Relaxed structures: La2Ni2I

Biaxial strain was applied to La2Ni2I in the (11-20) plane. Positive strain is tensile. Indices refer to the conventional cell of the ordered crystal (P-6m2). The atoms and the rest of the lattice relaxed, so that the only stress is the imposed one.

La2Ni2I (P-6m2), relaxed in PBE (CP2K):
{"group": "P-6m2", "cell": {"a": 4.153, "c": 8.954}, "sites": [["I", "1f", "2/3", "1/3", 0.5], ["La", "2g", 0, 0, 0.2093], ["Ni", "1c", "1/3", "2/3", 0], ["Ni", "1e", "2/3", "1/3", 0]]}

La2Ni2I (P-6m2), -0.75% biaxial strain in the (11-20) plane, relaxed in PBEsol (Quantum ESPRESSO):
{"group": "Amm2", "cell": {"a": 8.641, "b": 4.101, "c": 6.982}, "sites": [["I", "2b", 0.5, 0, 0.6644], ["La", "4c", 0.2118, 0, 0.0005], ["Ni", "2a", 0, 0, 0.3327], ["Ni", "2a", 0, 0, 0.6685]]}

La2Ni2I (P-6m2), -0.75% biaxial strain in the (11-20) plane, relaxed in PBE (CP2K):
{"group": "Amm2", "cell": {"a": 8.887, "b": 4.184, "c": 7.139}, "sites": [["I", "2b", 0.5, 0, 0.665], ["La", "4c", 0.21, 0, 0.0004], ["Ni", "2a", 0, 0, 0.3329], ["Ni", "2a", 0, 0, 0.6679]]}

La2Ni2I (P-6m2), -1.5% biaxial strain in the (11-20) plane, relaxed in PBEsol (Quantum ESPRESSO):
{"group": "Amm2", "cell": {"a": 8.576, "b": 4.138, "c": 6.929}, "sites": [["I", "2b", 0.5, 0, 0.6621], ["La", "4c", 0.2124, 0, 0.001], ["Ni", "2a", 0, 0, 0.3322], ["Ni", "2a", 0, 0, 0.6704]]}

La2Ni2I (P-6m2), -1.5% biaxial strain in the (11-20) plane, relaxed in PBE (CP2K):
{"group": "Amm2", "cell": {"a": 8.82, "b": 4.22, "c": 7.086}, "sites": [["I", "2b", 0.5, 0, 0.6628], ["La", "4c", 0.2106, 0, 0.0008], ["Ni", "2a", 0, 0, 0.3325], ["Ni", "2a", 0, 0, 0.6697]]}

La2Ni2I (P-6m2), -2.25% biaxial strain in the (11-20) plane, relaxed in PBEsol (Quantum ESPRESSO):
{"group": "Amm2", "cell": {"a": 8.51, "b": 4.176, "c": 6.876}, "sites": [["I", "2b", 0.5, 0, 0.6595], ["La", "4c", 0.2129, 0, 0.0015], ["Ni", "2a", 0, 0, 0.3317], ["Ni", "2a", 0, 0, 0.6725]]}

La2Ni2I (P-6m2), -2.25% biaxial strain in the (11-20) plane, relaxed in PBE (CP2K):
{"group": "Amm2", "cell": {"a": 8.753, "b": 4.259, "c": 7.032}, "sites": [["I", "2b", 0.5, 0, 0.6603], ["La", "4c", 0.2112, 0, 0.0012], ["Ni", "2a", 0, 0, 0.3322], ["Ni", "2a", 0, 0, 0.6719]]}

La2Ni2I (P-6m2), -2.25% biaxial strain in the (11-20) plane, other dimensions held, relaxed in PBEsol (Quantum ESPRESSO):
{"group": "Amm2", "cell": {"a": 8.51, "b": 4.061, "c": 6.876}, "sites": [["I", "2b", 0.5, 0, 0.6634], ["La", "4c", 0.2148, 0, 0.0007], ["Ni", "2a", 0, 0, 0.3326], ["Ni", "2a", 0, 0, 0.6692]]}

La2Ni2I (P-6m2), -2.25% biaxial strain in the (11-20) plane, other dimensions held, relaxed in PBE (CP2K):
{"group": "Amm2", "cell": {"a": 8.753, "b": 4.153, "c": 7.032}, "sites": [["I", "2b", 0.5, 0, 0.6637], ["La", "4c", 0.2129, 0, 0.0007], ["Ni", "2a", 0, 0, 0.3328], ["Ni", "2a", 0, 0, 0.6688]]}
